Relaxed structures: Pt

The outermost plane of Pt on both faces of a (111) film of Pt was replaced by Al, Ni or Cu. The film has 5 atoms in its cell. They relaxed, at the in-plane lattice that an earlier step gave it.

A (111) film of Pt, about 12 Å thick, relaxed in PBE (VASP):
5
Lattice="2.8053 0 0 -1.4026 2.4294 0 0 0 22.1616" pbc="T T F"
Pt 1.403 0.81 6.502
Pt 0 1.62 8.813
Pt 0 0 11.081
Pt 1.403 0.81 13.349
Pt 0 1.62 15.66

A (111) film of Pt, about 12 Å thick, with Al for the outermost Pt, relaxed in PBE (VASP):
5
Lattice="2.8053 0 0 -1.4026 2.4294 0 0 0 22.1565" pbc="T T F"
Al 1.403 0.81 6.62
Pt 0 1.62 8.668
Pt 0 0 11.078
Pt 1.403 0.81 13.488
Al 0 1.62 15.536

A (111) film of Pt, about 12 Å thick, with Ni for the outermost Pt, spin-polarized, relaxed in PBE (VASP):
5
Lattice="2.8053 0 0 -1.4026 2.4294 0 0 0 22.1565" pbc="T T F"
Ni 1.403 0.81 6.748
Pt 0 1.62 8.745
Pt 0 0 11.078
Pt 1.403 0.81 13.412
Ni 0 1.62 15.408

A (111) film of Pt, about 12 Å thick, with Cu for the outermost Pt, relaxed in PBE (VASP):
5
Lattice="2.8053 0 0 -1.4026 2.4294 0 0 0 22.1565" pbc="T T F"
Cu 1.403 0.81 6.68
Pt 0 1.62 8.745
Pt 0 0 11.078
Pt 1.403 0.81 13.412
Cu 0 1.62 15.476
